Relaxed structures: TiIrAl3

One point defect at a time was put into TiIrAl3: Ir vacancy; H interstitial. The perfect cell has 30 atoms. Its lattice was held, and the atoms relaxed.

A neutral Ir vacancy in TiIrAl3 (Pm-3m), 30-atom cell, spin-polarized, relaxed in r2SCAN (VASP):
{"group": "I4/mmm", "cell": {"a": 8.666, "c": 12.256}, "sites": [["Al", "4c", 0, 0.5, 0], ["Al", "16n", 0, 0.2231, 0.1394], ["Al", "16n", 0, 0.224, 0.363], ["Ir", "2b", 0, 0, 0.5], ["Ir", "8f", 0.25, 0.25, 0.25], ["Ti", "4d", 0, 0.5, 0.25], ["Ti", "8h", 0.2448, 0.2448, 0]]}

A neutral Ir vacancy in TiIrAl3 (Pm-3m), 30-atom cell, spin-polarized, relaxed in PBEsol (GPAW):
{"group": "I4/mmm", "cell": {"a": 8.641, "c": 12.22}, "sites": [["Al", "4c", 0, 0.5, 0], ["Al", "16n", 0, 0.2205, 0.1391], ["Al", "16n", 0, 0.2241, 0.3635], ["Ir", "2b", 0, 0, 0.5], ["Ir", "8f", 0.25, 0.25, 0.25], ["Ti", "4d", 0, 0.5, 0.25], ["Ti", "8h", 0.2422, 0.2422, 0]]}

A neutral H interstitial in TiIrAl3 (Pm-3m), 30-atom cell, spin-polarized, relaxed in r2SCAN (VASP):
{"group": "Fm-3m", "cell": {"a": 12.256}, "sites": [["Al", "8c", 0.25, 0.25, 0.25], ["Al", "32f", 0.1102, 0.1102, 0.1102], ["Al", "32f", 0.1124, 0.1124, 0.3876], ["H", "4a", 0, 0, 0], ["Ir", "24e", 0, 0, 0.2521], ["Ti", "24d", 0, 0.25, 0.25]]}

A neutral H interstitial in TiIrAl3 (Pm-3m), 30-atom cell, spin-polarized, relaxed in PBEsol (GPAW):
{"group": "Fm-3m", "cell": {"a": 12.22}, "sites": [["Al", "8c", 0.25, 0.25, 0.25], ["Al", "32f", 0.111, 0.111, 0.111], ["Al", "32f", 0.1124, 0.1124, 0.3876], ["H", "4a", 0, 0, 0], ["Ir", "24e", 0, 0, 0.2513], ["Ti", "24d", 0, 0.25, 0.25]]}
